Relaxed structures: W4CrN5

The amount of O in W4CrN5 was varied, by putting it in place of one N atom (site 3 of 5) in cells of 20 and 10 atoms. In each cell the atoms and the lattice relaxed.

W4CrN5 (Amm2), relaxed in PBEsol:
{"group": "Amm2", "cell": {"a": 2.819, "b": 2.822, "c": 24.31}, "sites": [["Cr", "2b", 0.5, 0, 0.2013], ["N", "2a", 0, 0, 0.1365], ["N", "2a", 0, 0, 0.3308], ["N", "2a", 0, 0, 0.5351], ["N", "2a", 0, 0, 0.7313], ["N", "2a", 0, 0, 0.9332], ["W", "2b", 0.5, 0, 0.0012], ["W", "2b", 0.5, 0, 0.3988], ["W", "2b", 0.5, 0, 0.6032], ["W", "2b", 0.5, 0, 0.7953]]}

W4CrN5 (Amm2), relaxed in r2SCAN:
{"group": "Amm2", "cell": {"a": 2.834, "b": 2.833, "c": 24.411}, "sites": [["Cr", "2b", 0.5, 0, 0.2017], ["N", "2a", 0, 0, 0.1362], ["N", "2a", 0, 0, 0.3308], ["N", "2a", 0, 0, 0.5349], ["N", "2a", 0, 0, 0.7316], ["N", "2a", 0, 0, 0.9332], ["W", "2b", 0.5, 0, 0.0012], ["W", "2b", 0.5, 0, 0.3988], ["W", "2b", 0.5, 0, 0.603], ["W", "2b", 0.5, 0, 0.7953]]}

O substituting for N (site 3 of 5) in W4CrN5 (Amm2), 10% O, spin-polarized, relaxed in PBEsol:
20
Lattice="2.8442 2.8311 0.0004 -2.8442 2.8311 0.0004 0 -1.414 12.1733" pbc="T T T"
N 0 0 1.63
N 0 2.831 1.635
W -1.422 1.415 2.46
W 1.422 1.415 2.46
N 0 1.399 4.106
N 0 4.262 4.106
W -1.38 2.83 4.936
W 1.38 2.83 4.936
O 0 -0.005 6.411
N 0 2.831 6.532
Cr -1.426 1.421 7.368
Cr 1.426 1.421 7.368
N 0 1.402 8.857
N 0 4.263 8.86
W -1.42 2.833 9.671
W 1.42 2.833 9.671
N 0 0.002 11.325
N 0 2.834 11.326
W -1.42 1.418 12.157
W 1.42 1.418 12.157

O substituting for N (site 3 of 5) in W4CrN5 (Amm2), 20% O, spin-polarized, relaxed in PBEsol:
10
Lattice="-2.8603 0 0 0 2.8361 0 0 -1.4181 -12.2591" pbc="T T T"
N 0 1.418 -10.624
W -1.43 0 -9.772
N 0 0 -8.142
W -1.43 1.418 -7.365
O 0 1.418 -5.825
Cr -1.43 0 -4.744
N 0 0 -3.309
W -1.43 1.418 -2.484
N 0 1.418 -0.839
W -1.43 0 -0.018

O substituting for N (site 3 of 5) in W4CrN5 (Amm2), 20% O, spin-polarized, relaxed in r2SCAN (doubtful):
10
Lattice="-2.8735 0 0 0 2.8614 0 0 -1.4307 -12.4114" pbc="T T T"
N 0 1.431 -10.766
W -1.437 0 -9.881
N 0 0 -8.271
W -1.437 1.431 -7.509
O 0 1.431 -5.963
Cr -1.437 0 -4.799
N 0 0 -3.301
W -1.437 1.431 -2.452
N 0 1.431 -0.815
W -1.437 0 -0.026
